Magnetic moments of CaPrV2O6 (Pmn21)

The starting structure is Materials Project mp-1044725.

Method
VASP relaxed the atoms and the lattice in PBE+U, with PBE PAW potentials (O, Ca_pv, V_pv, Pr_3), a 520 eV cutoff, Gaussian smearing of 0.05 eV, U = 3.25 eV on V d and 3×4×4 k-points along the computed cell's own vectors. r2SCAN was run once at that geometry, with no U, from the same starting spins. The spins are collinear and spin–orbit coupling is left out, so no moment has an orbital part. An atom's moment is the part within a sphere round it, so the atoms' moments needn't add up to the cell's. In a test, such moments on V to Ni lay typically 0.2 to 0.4 μB from measured ordered moments. In a test, a search of spin orders like the one below ended with antiparallel spins for three in four known antiferromagnets, and with parallel ones for seven in eight ferromagnets.

Computing times, on virtual CPUs of a shared Intel Xeon server
Method | k-points | Work | Runs | Total CPU time
PBE+U (VASP) | 3×4×4 | 1 cell of 20 atoms, relaxed | 10 | 8.8 h
r2SCAN (VASP) | 3×4×4 | 1 cell of 20 atoms, fixed geometry | 1 | 41 min
A total includes any relaxation, mostly from another method's geometry, and further runs for band edges, spin states, other properties or references, whose cells and meshes can differ.

A machine-learned potential finds that the relaxed structure, once disturbed, distorts and gains about 7 meV per atom or more. The 4f electrons of Pr are frozen in the core, as in Pr³⁺, so no computed moment includes theirs. By Hund's rules the free ion has 3.2 μB, from spin and orbit together, and a crystal's field can lower that. The PBE+U formation energy is against the pure elements, each relaxed by the same method but with no U on V. It includes the fitted corrections of Wang et al. (2021) that the Materials Project uses: −0.687 eV for each O and −1.700 eV for each V. In a test on known compounds, such values lay typically 0.05 eV per atom from measured enthalpies, and over 0.18 in one case of ten. It doesn't show whether the crystal is stable against other compounds.

Structure
The crystal is orthorhombic, Pmn21 (No. 31), with a = 7.600 Å, b = 5.663 Å, c = 5.496 Å. These and the sites are of the conventional cell, and the computed one has 20 atoms.

Element | Site | Position | Spin moment in PBE+U, without the 4f electrons of Pr (μB) | Spin moment in r2SCAN, without the 4f electrons of Pr (μB)
O | 2a | 0, 0.7683, 0.5744 | −0.07 | −0.06
O | 4b | 0.2908, 0.0473, 0.7084 | 0.00 | 0.00
O | 4b | 0.2062, 0.4520, 0.2920 | 0.00 | 0.00
O | 2a | 0, 0.2639, 0.9226 | −0.08 | −0.06
Ca | 2a | 0, 0.1994, 0.4879 | 0.00 | 0.01
V | 4b | 0.2492, 0.2475, 0.0005 | 1.49 | 1.44
Pr | 2a | 0, 0.7005, 0.0133 | 0.01 | 0.01

Results
Net spin moment of the 20-atom cell, without the 4f electrons of Pr: PBE+U gives 6.00 μB, r2SCAN gives 6.00 μB
Formation energy: PBE+U gives −3.065 eV/atom
Volume: PBE+U gives 11.83 Å³ per atom

In PBE+U the state given has parallel spins, and a gap at the computed k-points. Its spins started with sizes of 3 μB on V. The crystal was first relaxed from a start with parallel spins, and two other patterns of signs were then tried at that geometry. The first state is the one given. The nearest other had antiparallel spins that cancel, and lay 61 meV per atom of V above it. An order that wasn't tried may lie lower. The relaxation kept the symmetry of the atoms and their starting spins. Any distortions of under 0.02 Å were then averaged out.